Monoclinic Nb2Re2Se7Te from first principles

Nb2Re2Se7Te was built from W2Re2Se7Te (Pm; itself made from WSe2 by substitution) by replacing W by Nb.

PBE+D3(BJ): plane-wave DFT (VASP), gave the structure

Computing times, on virtual CPUs of a shared server
Method | k-points | One run
PBE+D3(BJ) (VASP) | 5×9×3 | 3.4 min on 4 CPUs
r2SCAN+rVV10 (VASP) | 5×9×3 | 8.6 min on 4 CPUs
One run is the wall time to compute the 12-atom cell from scratch, at fixed geometry with those k-points, plus any analysis of its bands, orbitals and charges, which differs between methods.

A machine-learned potential finds that this structure, once disturbed, distorts and gains at least 11 meV per atom. The density of states is a broadened average over interpolated bands, and can be 20% or more from the value at the Fermi level itself.

The crystal is monoclinic (Pm). Its primitive cell in extended XYZ format, in Å:
12
Lattice="5.9787 0 0.013 0 3.2932 0 -0.0344 0 12.6056" pbc="T T T"
Se 1.998 1.647 11.137
Se 0.979 0 4.915
Se 2.005 1.647 7.787
Se 1.028 0 1.302
Se 4.977 0 11.193
Se 4.985 0 7.752
Se 3.895 1.647 1.704
Te 3.883 1.647 4.777
Nb 0.943 0 9.46
Nb 3.996 1.647 9.469
Re 1.69 1.647 3.11
Re 5.287 0 3.106

Property | PBE+D3(BJ)
Formation energy (eV/atom) | −0.497
Volume per atom (Å³) | 20.68
Density of states within 0.4 eV of E_F (states/eV per atom) | 0.52

It has no band gap in PBE+D3(BJ), and the states at the Fermi level are mainly Nb d and Re d.